Relaxed structures: HfSn2Se3S3

In HfSn2Se3S3, every Hf atom was replaced by Ti, Zr or Nb. Each began in the structure of HfSn2Se3S3, and the atoms and the lattice relaxed within its symmetry.

HfSn2Se3S3 (R3), relaxed in r2SCAN+D3(BJ) (VASP):
{"group": "R3", "cell": {"a": 6.477, "c": 18.354}, "sites": [["Hf", "3a", 0, 0, 0.9837], ["S", "9b", 0.0005, 0.6583, 0.9199], ["Se", "9b", 0.0154, 0.3481, 0.7502], ["Sn", "3a", 0, 0, 0.3366], ["Sn", "3a", 0, 0, 0.6694]]}

NbSn2Se3S3 (R3), relaxed in r2SCAN+D3(BJ) (VASP):
{"group": "R3", "cell": {"a": 6.503, "c": 17.941}, "sites": [["Nb", "3a", 0, 0, 0.0227], ["S", "9b", 0.0015, 0.6729, 0.0802], ["Se", "9b", 0.0317, 0.364, 0.5833], ["Sn", "3a", 0, 0, 0.3264], ["Sn", "3a", 0, 0, 0.6605]]}

TiSn2Se3S3 (R3), held on the lattice of HfSn2Se3S3, relaxed in r2SCAN+D3(BJ) (VASP):
{"group": "R3", "cell": {"a": 6.477, "c": 18.355}, "sites": [["S", "9b", 0.0005, 0.6702, 0.0777], ["Se", "9b", 0.0252, 0.3581, 0.5853], ["Sn", "3a", 0, 0, 0.3294], ["Sn", "3a", 0, 0, 0.663], ["Ti", "3a", 0, 0, 0.0184]]}

TiSn2Se3S3 (R3), held on the lattice of HfSn2Se3S3, relaxed in rev-vdW-DF2 (VASP):
{"group": "R3", "cell": {"a": 6.518, "c": 18.172}, "sites": [["S", "9b", 0.001, 0.6722, 0.0794], ["Se", "9b", 0.033, 0.3654, 0.5834], ["Sn", "3a", 0, 0, 0.328], ["Sn", "3a", 0, 0, 0.662], ["Ti", "3a", 0, 0, 0.0215]]}
